Relaxed structures: Ca2Mg3Si

In Ca2Mg3Si, one Si atom in 4 was replaced by Al, Ga or Sb. All runs used one cell of 24 atoms, in which the atoms and the lattice relaxed.

Ca2Mg3Si (R-3m), relaxed in PBE (VASP):
{"group": "R-3m", "cell": {"a": 5.934, "c": 14.71}, "sites": [["Ca", "6c", 0, 0, 0.1283], ["Mg", "9e", 0, 0.5, 0], ["Si", "3b", 0, 0, 0.5]]}

Al substituting for Si in Ca2Mg3Si (R-3m), 1 in 4, relaxed in PBE (VASP):
{"group": "R-3m", "cell": {"a": 11.936, "c": 14.744}, "sites": [["Al", "3b", 0, 0, 0.5], ["Ca", "6c", 0, 0, 0.1266], ["Ca", "18h", 0.0024, 0.5012, 0.8717], ["Mg", "18f", 0, 0.249, 0], ["Mg", "18h", 0.0842, 0.1684, 0.6685], ["Si", "9d", 0, 0.5, 0.5]]}

Ga substituting for Si in Ca2Mg3Si (R-3m), 1 in 4, relaxed in PBE (VASP):
{"group": "R-3m", "cell": {"a": 11.931, "c": 14.72}, "sites": [["Ca", "6c", 0, 0, 0.1267], ["Ca", "18h", 0.0028, 0.5014, 0.8718], ["Ga", "3b", 0, 0, 0.5], ["Mg", "18f", 0, 0.2493, 0], ["Mg", "18h", 0.0841, 0.1681, 0.6681], ["Si", "9d", 0, 0.5, 0.5]]}

Sb substituting for Si in Ca2Mg3Si (R-3m), 1 in 4, relaxed in PBE (VASP):
{"group": "R-3m", "cell": {"a": 11.893, "c": 14.965}, "sites": [["Ca", "6c", 0, 0, 0.1262], ["Ca", "18h", 0.0013, 0.5006, 0.8713], ["Mg", "18f", 0, 0.2502, 0], ["Mg", "18h", 0.0843, 0.1686, 0.6755], ["Sb", "3b", 0, 0, 0.5], ["Si", "9d", 0, 0.5, 0.5]]}
